Computed properties of AgNiPdSn (Amm2)

This crystal was built from AgCuPdSn (Pm; itself made from Ag3Sn by substitution) by replacing Cu by Ni.

PBEsol: plane-wave DFT (VASP), gave the structure
PET-OMat-S: machine-learned potential, relaxed for itself

Computing times, on virtual CPUs of a shared Intel Xeon server
Method | k-points | One run
PBEsol (VASP) | 8×9×7 | 2.2 min on 4 CPUs
r2SCAN+rVV10 (VASP) | 8×9×7 | 8.2 min on 4 CPUs
PET-OMat-S | n/a | under 1 s on 1 CPU
One run is the wall time to compute the 8-atom cell from scratch, at fixed geometry with those k-points, plus any analysis of its bands, orbitals and charges, which differs between methods.

The cell's proportions changed by 35% as it relaxed. The properties listed below are for a state with no moment on Ni. The density of states is a broadened average over interpolated bands, and can be 20% or more from the value at the Fermi level itself.

The crystal is orthorhombic (Amm2). Its primitive cell in extended XYZ format, in Å:
8
Lattice="0 0.6623 5.4112 4.3134 0 0 0 5.3954 0.7807" pbc="T T T"
Ni 0 2.685 3.563
Ni 0 4.686 1.605
Pd 2.157 0.74 2.165
Pd 2.157 3.994 5.04
Ag 0 1.997 0.858
Ag 2.157 1.309 4.888
Sn 0 5.372 4.308
Sn 2.157 3.448 2.341

At 0 K, PET-OMat-S finds no imaginary vibration in a supercell of 64 atoms.

Property | Method and value
Formation energy (eV/atom) | PBEsol gives −0.217, PET-OMat-S gives −0.183
Volume per atom (Å³) | PBEsol gives 15.46, PET-OMat-S gives 16.25
Bulk modulus (GPa) | PET-OMat-S gives 121
Density of states at E_F (states/eV per atom) | PBEsol gives 0.47

It has no band gap in PBEsol.